Relaxed structures: HfPdSi

One point defect at a time was put into HfPdSi: Si vacancy; Pd vacancy; Si interstitial. The perfect cell has 24 atoms. Its lattice was held, and the atoms relaxed.

A neutral Si vacancy in HfPdSi (Pnma), 24-atom cell, relaxed in PBE:
23
Lattice="-6.6008 3.8939 0 6.6008 3.8939 0 0 -3.8939 -7.6101" pbc="T T T"
Pd -2.294 0.973 -7.119
Pd 4.304 0.973 -7.142
Si 1.751 0.973 -6.703
Hf -0.145 -0.959 -6.214
Hf -0.145 2.906 -6.214
Hf -3.506 2.824 -5.209
Hf 3.095 3.017 -5.209
Si 4.976 0.973 -4.772
Si -1.577 0.973 -4.731
Pd 0.946 0.973 -4.276
Pd 0.903 4.867 -4.325
Pd -0.967 -0.973 -3.325
Pd -0.967 2.92 -3.325
Si -5.023 2.906 -2.882
Si 1.578 2.935 -2.882
Hf -3.155 0.973 -2.415
Hf 3.484 0.973 -2.442
Hf 0.231 0.973 -1.379
Hf 0.191 4.867 -1.365
Si -1.708 2.92 -0.932
Si 4.893 2.921 -0.932
Pd 2.314 2.809 -0.432
Pd -4.287 3.032 -0.432

A neutral Si interstitial in HfPdSi (Pnma), 24-atom cell, relaxed in PBE:
25
Lattice="-6.6008 3.8939 0 6.6008 3.8939 0 0 -3.8939 -7.6101" pbc="T T T"
Pd -2.272 0.973 -7.193
Pd 4.231 0.973 -7.071
Si -4.992 0.973 -6.769
Si 1.647 0.973 -6.796
Hf -0.201 -0.98 -6.265
Hf -0.201 2.927 -6.265
Hf -3.509 -0.54 -5.144
Hf -3.509 2.487 -5.144
Si 3.035 0.973 -4.936
Si -1.442 0.973 -4.689
Si 5.263 0.973 -4.697
Pd 0.885 0.973 -4.201
Pd 0.958 4.867 -4.183
Pd -0.989 -0.978 -3.295
Pd -0.989 2.925 -3.295
Si -5.02 2.914 -2.8
Si 1.581 2.927 -2.8
Hf -3.134 0.973 -2.377
Hf 3.503 0.973 -2.391
Hf 0.128 0.973 -1.358
Hf 0.141 4.867 -1.366
Si -1.715 2.898 -0.924
Si 4.885 2.943 -0.924
Pd -4.254 2.93 -0.456
Pd 2.347 2.911 -0.456
